Relaxed structures: MgZn3S3Se

In MgZn3S3Se, every Mg atom was replaced by Be, Ca or Cd. Each began in the structure of MgZn3S3Se, and the atoms and the lattice relaxed within its symmetry.

MgZn3S3Se (P3m1), relaxed in PBEsol (GPAW):
{"group": "P3m1", "cell": {"a": 3.882, "c": 12.767}, "sites": [["Mg", "1a", 0, 0, 0.7418], ["S", "1a", 0, 0, 0.4352], ["S", "1c", "2/3", "1/3", 0.196], ["S", "1c", "2/3", "1/3", 0.674], ["Se", "1a", 0, 0, 0.9437], ["Zn", "1a", 0, 0, 0.2527], ["Zn", "1c", "2/3", "1/3", 0.0144], ["Zn", "1c", "2/3", "1/3", 0.4921]]}

CdZn3S3Se (P3m1), held on the lattice of MgZn3S3Se, relaxed in PBEsol (GPAW):
{"group": "P3m1", "cell": {"a": 3.882, "c": 12.767}, "sites": [["Cd", "1a", 0, 0, 0.7466], ["S", "1a", 0, 0, 0.4331], ["S", "1c", "2/3", "1/3", 0.197], ["S", "1c", "2/3", "1/3", 0.6676], ["Se", "1a", 0, 0, 0.9489], ["Zn", "1a", 0, 0, 0.2522], ["Zn", "1c", "2/3", "1/3", 0.017], ["Zn", "1c", "2/3", "1/3", 0.4876]]}
